Relaxed structures: TiCd

Films of TiCd with (100) faces were cut to different thicknesses. Each has the bulk's composition, and bare surfaces. Indices refer to the conventional cell of the ordered crystal (P4/nmm). On the cubic axes of the simpler crystal in which Ti and Cd aren't told apart, (100) is of the type {110}. The in-plane lattice was held at the bulk's, and all atoms relaxed.

The (100) surface of TiCd (P4/nmm), 4.3 Å film, relaxed in PBEsol (Quantum ESPRESSO):
6
Lattice="2.8592 0 0 0 8.9115 0 0 0 15.8601" pbc="T T F"
Cd 1.43 5.761 6.42
Ti 1.43 0.88 6.68
Cd 0 3.245 7.93
Ti 0 7.918 7.93
Ti 1.43 0.88 9.181
Cd 1.43 5.761 9.44

The (100) surface of TiCd (P4/nmm), 5.7 Å film, relaxed in PBEsol (Quantum ESPRESSO):
8
Lattice="2.8592 0 0 0 8.9115 0 0 0 17.2902" pbc="T T F"
Ti 1.43 0.058 6.513
Cd 0 2.84 6.845
Cd 1.43 5.505 7.076
Ti 0 7.753 8.356
Ti 1.43 1.159 8.934
Cd 0 3.406 10.215
Cd 1.43 6.072 10.445
Ti 0 8.854 10.777
